Crystal record: TiCr4Re24 (I-43m)

The starting structure is that of Re24Ti5 (I-43m), with the Ti on one of its sites replaced by Cr.

Method
VASP relaxed the atoms and the lattice in PBE, with PBE PAW potentials (Ti_pv, Cr_pv, Re), a 520 eV cutoff, Gaussian smearing of 0.1 eV and 4×4×4 k-points along the computed cell's own vectors. The spins are collinear and spin–orbit coupling is left out, so no moment has an orbital part. An atom's moment is the part within a sphere round it, so the atoms' moments needn't add up to the cell's. In a test, such moments on V to Ni lay typically 0.2 to 0.4 μB from measured ordered moments. In a test, a search of spin orders like the one below ended with antiparallel spins for three in four known antiferromagnets, and with parallel ones for seven in eight ferromagnets.

Computing times, on virtual CPUs of a shared Intel Xeon server
Method | k-points | Work | Runs | Total CPU time
PBE (VASP) | 4×4×4 | 1 cell of 29 atoms, relaxed | 5 | 5.8 h
A total includes any relaxation, mostly from another method's geometry, and further runs for band edges, spin states, other properties or references, whose cells and meshes can differ.

The PBE formation energy is against the pure elements, each relaxed by the same method, and has no fitted corrections. In a test on known compounds, such values lay typically 0.05 eV per atom from measured enthalpies, and over 0.18 in one case of ten. It doesn't show whether the crystal is stable against other compounds.

Results
Net spin moment of the 29-atom cell: PBE gives 9.25 μB
Formation energy: PBE gives 0.005 eV/atom
Volume: PBE gives 15.16 Å³ per atom

In PBE the state given has parallel spins, and no gap or one of under 0.1 eV. Its spins started with sizes of 3 μB on Cr. The crystal was first relaxed from a start with parallel spins, and two other patterns of signs were then tried at that geometry. The first state is the one given. The nearest other had antiparallel spins that don't cancel, with a net moment of 4.79 μB for this cell, and lay 7 meV per atom of Cr above it. So small a difference leaves the true order open. The relaxation kept the symmetry of the atoms and their starting spins. Any distortions of under 0.02 Å were then averaged out.

Structure
The crystal is cubic (I-43m). Its 29-atom cell in fractional coordinates:
a, b, c = 8.296, 8.296, 8.296 Å; α, β, γ = 109.47°, 109.47°, 109.47°
Ti 0 0 0
Cr 0 0 0.6413
Cr 0.6413 0 0
Cr 0 0.6413 0
Cr 0.3587 0.3587 0.3587
Re 0.3163 0.3163 0.7171
Re 0.4009 0.6837 0
Re 0.6837 0.4009 0
Re 0.5991 0.2829 0.5991
Re 0.4009 0 0.6837
Re 0 0.4009 0.6837
Re 0.2829 0.5991 0.5991
Re 0.7171 0.3163 0.3163
Re 0.3163 0.7171 0.3163
Re 0.6837 0 0.4009
Re 0 0.6837 0.4009
Re 0.5991 0.5991 0.2829
Re 0.8066 0.8066 0.182
Re 0.3754 0.1934 0
Re 0.1934 0.3754 0
Re 0.6246 0.818 0.6246
Re 0.3754 0 0.1934
Re 0 0.3754 0.1934
Re 0.818 0.6246 0.6246
Re 0.182 0.8066 0.8066
Re 0.8066 0.182 0.8066
Re 0.1934 0 0.3754
Re 0 0.1934 0.3754
Re 0.6246 0.6246 0.818

Spin moments in μB, in the same order of atoms:
PBE: −0.08 2.25 2.25 2.25 2.25 −0.05 −0.05 −0.05 −0.05 −0.05 −0.05 −0.05 −0.05 −0.05 −0.05 −0.05 −0.05 0.05 0.05 0.05 0.05 0.05 0.05 0.05 0.05 0.05 0.05 0.05 0.05